Tetragonal CoRh6Ni from first principles

CoRh6Ni was modelled from FeRh6Pt (P4/mmm) by replacing Fe by Co, then replacing Pt by Ni.

How was it computed?
We optimised the atoms and lattice with plane-wave PBEsol, keeping the symmetry. We then ran the hybrid HSE06 on the result.

Computing times, on virtual CPUs of a shared AMD EPYC server
Method | k-points | One run
PBEsol | 6×6×6 | 2.5 min on 1 CPU
r2SCAN | 6×6×6 | 63 s on 2 CPUs
HSE06 | 6×6×6 | 3.4 min on 16 CPUs
PBEsol+DMFT (w2dynamics) | 12×8×8 | not given
One run is the wall time to compute the 16-atom cell from scratch, at fixed geometry with those k-points, plus any analysis of its bands, orbitals and charges, which differs between methods. DMFT's k-points and times are for primitive cells, which can have fewer atoms, and one run covers its bands and all the iterations of its loop.

HSE06 tends to make a metal's bands too wide and its moments too large, so a GGA is often nearer to measurement. Bulk CoRh6Ni was computed with one antiparallel order, which can lower its symmetry. At its relaxed geometry under PBEsol, the parallel order ends within 15 meV per magnetic atom, so the true order is left open.

Where are the atoms?
The crystal is tetragonal (I4/mmm). Its primitive cell in fractional coordinates:
a, b, c = 6.439, 6.439, 6.439 Å; α, β, γ = 70.52°, 70.54°, 109.48°
Co 0 0 0
Co 0.5 0 0.5
Rh 0.7499 0.4999 0.2501
Rh 0.7499 0 0.7499
Rh 0.5009 0.7507 0.2498
Rh 0.9995 0.2493 0.2498
Rh 0.2498 0.7507 0.9995
Rh 0.2498 0.2493 0.5009
Rh 0.2501 0.5001 0.7499
Rh 0.2501 0 0.2501
Rh 0.0005 0.7507 0.7502
Rh 0.4991 0.2493 0.7502
Rh 0.7502 0.7507 0.4991
Rh 0.7502 0.2493 0.0005
Ni 0.5 0.5 0
Ni 0 0.5 0.5

What does the calculation predict?
Method | Formation energy (eV/atom) | Spin moment per atom (μB) | Volume per atom (Å³) | Bulk modulus (GPa)
PBEsol | 0.057 | 0.19 | 12.85 | 269
HSE06 | n/a | 0.37 | n/a | n/a

It has no band gap in PBEsol, and the states at the Fermi level are mainly Rh d. It has none in HSE06 either. With 7×7×7 k-points in place of 6×6×6, PBEsol gives a spin moment per atom of 0.15 μB. The hybrid HISS in a DFT program has no result, as its electronic state failed the program's own checks. Dynamical mean-field theory (PBEsol+DMFT in w2dynamics; U = 7.3 eV and J = 0.88 eV on Co d; U = 8.5 eV and J = 0.93 eV on Ni d; U = 4.5 eV and J = 0.67 eV on Rh d) describes the paramagnet at 600 K. Such results depend on U and J. The paramagnet is a Fermi liquid. It has a mass enhancement of 1.5 and unscreened d moments of up to 0.9 μB.

What is known of its stability?
At 0 K, PBEsol finds no imaginary vibration at the zone centre. In PBEsol it is unstable against its elements.